Au2Cu8Si (C2/m)

The starting structure is a calculated one from the Alexandria database (agm003527212).

How was it computed?
r2SCAN: meta-GGA DFT (our DFT code), gave the structure
HSE06: hybrid DFT (our DFT code), at the r2SCAN geometry
PBEsol: plane-wave DFT (our DFT code), relaxed for itself
SevenNet-l3i5: machine-learned potential, relaxed for itself

Computing times, on virtual CPUs of a shared AMD EPYC server
Method | k-points | One run
r2SCAN (our DFT code) | 9×9×6 | 92 s on 2 CPUs
r2SCAN (GPAW) | 9×9×6 | not given
PBEsol (our DFT code) | 9×9×6 | 1.8 min on 1 CPU
r2SCAN+SOC (our DFT code) | 9×9×6 | 92 s on 6 CPUs
HSE06 (our DFT code) | 9×9×6 | 58 s on 16 CPUs
HISS (our DFT code) | 9×9×6 | 65 s on 16 CPUs
SevenNet-l3i5 | n/a | under 1 s on 1 CPU
One run is the wall time to compute the 11-atom cell from scratch, at fixed geometry with those k-points, plus any analysis of its bands, orbitals and charges, which differs between methods.

HSE06 tends to make a metal's bands too wide and its moments too large, so a GGA is often nearer to measurement. The density of states is a broadened average over interpolated bands, and can be 20% or more from the value at the Fermi level itself.

Where are the atoms?
{"space_group": "C2/m (No. 12)", "abc_angstrom": [13.279, 3.751, 5.853], "angles": [90, 106.41, 90], "sites": [["Si", "2a", 0, 0, 0], ["Cu", "4i", 0.0837, 0, 0.4359], ["Cu", "4i", 0.8304, 0, 0.0954], ["Cu", "4i", 0.6322, 0, 0.1645], ["Cu", "4i", 0.4624, 0, 0.2722], ["Au", "4i", 0.2794, 0, 0.3529]]}

What is known of its stability?
At 0 K, PBEsol finds no imaginary vibration at the zone centre.

What does the calculation predict?
Formation energy (eV/atom): r2SCAN gives −0.032, PBEsol gives −0.054, SevenNet-l3i5 gives −0.023
Volume per atom (Å³): r2SCAN gives 12.71, PBEsol gives 12.52, SevenNet-l3i5 gives 13.08
Bulk modulus (GPa): PBEsol gives 169, SevenNet-l3i5 gives 141
Density of states within 0.4 eV of E_F (states/eV per atom): r2SCAN gives 0.29, HSE06 gives 0.24, PBEsol gives 0.31
Shear modulus (GPa): PBEsol gives 40, SevenNet-l3i5 gives 25
Debye temperature from elasticity (K): PBEsol gives 272, SevenNet-l3i5 gives 217
Highest phonon at Γ (cm⁻¹): PBEsol gives 276, SevenNet-l3i5 gives 252

It has no band gap in r2SCAN. It has none in HSE06 or HISS either.